Trigonal SnNiTe2 from first principles

SnNiTe2 was built from MnNiTe2 (R-3m; itself made from MnS by substitution) by replacing Mn by Sn.

PBEsol: plane-wave DFT (VASP), gave the structure
PET-OMat-S: machine-learned potential, relaxed for itself

Computing times, on virtual CPUs of a shared server
Method | k-points | One run
PBEsol (VASP) | 12×12×12 | not given
r2SCAN (GPAW) | 12×12×12 | 16 min on 8 CPUs
PET-OMat-S | n/a | under 1 s on 1 CPU
One run is the wall time to compute the 4-atom cell from scratch, at fixed geometry with those k-points, plus any analysis of its bands, orbitals and charges, which differs between methods.

The density of states is a broadened average over interpolated bands, and can be 20% or more from the value at the Fermi level itself. The properties listed below are for a state with no moment on Ni. The Fermi velocity is from interpolated bands, which at times puts it 10 to 20% too low.

Property | PBEsol | PET-OMat-S
Formation energy (eV/atom) | −0.152 | −0.135
Volume per atom (Å³) | 23.20 | 24.32
Bulk modulus (GPa) | n/a | 59
Density of states at E_F (states/eV per atom) | 0.65 | n/a
Mean Fermi velocity (10⁵ m/s) | 7.3 | n/a

It has no band gap in PBEsol, and the states at the Fermi level are mainly Ni d and Te p. Local-orbital vdW-DF in the program SIESTA disagrees on the volume per atom, giving 26.99 Å³.

At 0 K, PET-OMat-S finds no imaginary vibration in a supercell of 16 atoms.

data_SnNiTe2
_symmetry_space_group_name_H-M 'R-3m'
_symmetry_Int_Tables_number 166
_cell_length_a 3.926
_cell_length_b 3.926
_cell_length_c 20.864
_cell_angle_alpha 90
_cell_angle_beta 90
_cell_angle_gamma 120
loop_
_atom_site_label
_atom_site_fract_x
_atom_site_fract_y
_atom_site_fract_z
Sn1 0 0 0.5
Ni1 0 0 0
Te1 0 0 0.2694